Computed properties of Ba4MgTe5 (R-3m)

This crystal was modelled from Ca4MgTe5 (R-3m) by replacing Ca by Ba.

Method
Our DFT code relaxed the cell in r2SCAN, with our DFT code's soft PAW datasets, plane waves to 500 eV, Gaussian smearing of 0.1 eV. That geometry also served for the hybrid HSE06 (our DFT code). A copy was also relaxed with PBEsol (our DFT code).

Computing times, on virtual CPUs of a shared AMD EPYC server
Method | k-points | One run
r2SCAN (our DFT code) | 7×7×7 | 74 s on 2 CPUs
r2SCAN (VASP) | 7×7×7 | not given
PBEsol (our DFT code) | 7×7×7 | 98 s on 1 CPU
SCAN (VASP) | 7×7×7 | not given
DD-r2SCANH (our DFT code) | 4×4×4 | 55 s on 6 CPUs
HSE06 (our DFT code) | 7×7×7 | 40 s on 16 CPUs
One run is the wall time to compute the 10-atom cell from scratch, at fixed geometry with those k-points, plus any analysis of its bands, orbitals and charges, which differs between methods. One run of DD-r2SCANH (our DFT code) leaves out the run for its permittivity.

Spin-orbit coupling is left out of the properties listed below, though the crystal holds Te.

Structure
The crystal is trigonal (R-3m). Its primitive cell in POSCAR format:
Ba4MgTe5
1.0
2.4164 4.1853 0
-2.4164 4.1853 0
0 -2.7902 19.834
Mg Ba Te
1 4 5
Direct
0 0 0
0.202 0.202 0.606
0.798 0.798 0.394
0.394 0.394 0.1821
0.606 0.606 0.8179
0.5 0.5 0.5
0.096 0.096 0.2881
0.904 0.904 0.7119
0.3081 0.3081 0.9242
0.6919 0.6919 0.0758

Ba has 6 Te at 3.49 to 3.50 Å; Mg has 6 Te at 3.17 Å.

Properties
Property | Method and value
Band gap (eV) | r2SCAN gives 1.81, HSE06 gives 2.15, PBEsol gives 1.29
Formation energy (eV/atom) | r2SCAN gives −1.842, PBEsol gives −1.560
Volume per atom (Å³) | r2SCAN gives 40.12, PBEsol gives 38.24
Bulk modulus (GPa) | PBEsol gives 35
Harmonic-mean electron mass (m_e) | r2SCAN gives 0.402, HSE06 gives 0.387, PBEsol gives 0.364
Harmonic-mean hole mass (m_e) | r2SCAN gives 0.53, HSE06 gives 0.49, PBEsol gives 0.40

In r2SCAN the gap is indirect; the valence edge is mainly Te p; the conduction edge is mainly Ba d.

Stability
At 0 K, PBEsol finds no imaginary vibration at the zone centre.